Relaxed structures: TiMo

The crystal structure of TiMo was changed from Cmmm to CuPt type or CsCl type. The composition was held, and the atoms and the lattice relaxed within each structure's symmetry.

TiMo (R-3m), unstable to distortion according to a learned potential, relaxed in PBE (VASP):
{"group": "R-3m", "cell": {"a": 3.03, "c": 12.289}, "sites": [["Mo", "3b", 0, 0, 0.5], ["Ti", "3a", 0, 0, 0]]}
